Relaxed structures: MgIr2Zn6

The outermost plane of Zn on both faces of a (11-20) film of MgIr2Zn6 was replaced by Ag, Cd or In. The film has 18 atoms in its cell. They relaxed, at the in-plane lattice that an earlier step gave it.

A (11-20) film of MgIr2Zn6, about 7 Å thick ({10-10} on the underlying hexagonal axes), relaxed in PBEsol:
18
Lattice="4.9979 -0.0056 0 -0.6661 6.7932 0 0 0 19.1461" pbc="T T F"
Zn 0.986 0.842 6.522
Zn 3.346 5.945 6.522
Zn 2.166 3.394 6.592
Mg -0.333 3.397 7.358
Ir 3.223 1.252 7.819
Ir 1.109 5.536 7.819
Zn 0.689 1.121 8.946
Zn 3.643 5.667 8.946
Zn 2.166 3.394 9.078
Zn 2.499 -0.003 10.068
Zn 3.976 2.27 10.2
Zn 0.356 4.518 10.2
Ir 1.442 2.139 11.327
Ir 2.89 4.649 11.327
Mg 0 0 11.788
Zn 2.499 -0.003 12.554
Zn 3.679 2.549 12.624
Zn 0.652 4.239 12.624

A (11-20) film of MgIr2Zn6, about 7 Å thick ({10-10} on the underlying hexagonal axes), with Ag for the outermost Zn, relaxed in PBEsol:
18
Lattice="4.9979 -0.0056 0 -0.6661 6.7932 0 0 0 19.1028" pbc="T T F"
Ag 1.128 0.803 6.245
Ag 3.204 5.985 6.245
Ag 2.166 3.394 6.284
Mg -0.333 3.397 7.31
Ir 3.244 1.229 7.993
Ir 1.088 5.558 7.993
Zn 0.689 1.106 8.822
Zn 3.643 5.682 8.822
Zn 2.166 3.394 8.89
Zn 2.499 -0.003 10.213
Zn 3.976 2.285 10.281
Zn 0.356 4.502 10.281
Ir 1.421 2.162 11.11
Ir 2.911 4.626 11.11
Mg 0 0 11.792
Ag 2.499 -0.003 12.819
Ag 3.537 2.588 12.858
Ag 0.795 4.2 12.858

A (11-20) film of MgIr2Zn6, about 7 Å thick ({10-10} on the underlying hexagonal axes), with Cd for the outermost Zn, relaxed in PBEsol:
18
Lattice="4.9979 -0.0056 0 -0.6661 6.7932 0 0 0 19.1028" pbc="T T F"
Cd 2.166 3.394 6.128
Cd 1.114 0.802 6.151
Cd 3.218 5.985 6.151
Mg -0.333 3.397 7.438
Ir 3.243 1.221 7.938
Ir 1.089 5.566 7.938
Zn 0.705 1.105 8.856
Zn 2.166 3.394 8.919
Zn 3.627 5.683 8.856
Zn 2.499 -0.003 10.183
Zn 3.96 2.286 10.247
Zn 0.372 4.501 10.247
Ir 1.422 2.17 11.165
Ir 2.91 4.618 11.165
Mg 0 0 11.665
Cd 2.499 -0.003 12.974
Cd 3.551 2.589 12.952
Cd 0.78 4.199 12.952

A (11-20) film of MgIr2Zn6, about 7 Å thick ({10-10} on the underlying hexagonal axes), with In for the outermost Zn, relaxed in PBEsol:
18
Lattice="4.9979 -0.0056 0 -0.6661 6.7932 0 0 0 19.1028" pbc="T T F"
In 2.166 3.394 5.904
In 1.07 0.848 6.125
In 3.261 5.94 6.125
Mg -0.333 3.397 7.451
Ir 3.246 1.178 7.947
Ir 1.086 5.61 7.947
Zn 2.166 3.394 8.828
Zn 0.72 1.108 8.888
Zn 3.611 5.679 8.888
Zn 3.944 2.283 10.215
Zn 0.387 4.505 10.215
Zn 2.499 -0.003 10.275
Ir 1.419 2.213 11.156
Ir 2.913 4.575 11.156
Mg 0 0 11.652
In 3.594 2.543 12.978
In 0.737 4.245 12.978
In 2.499 -0.003 13.199
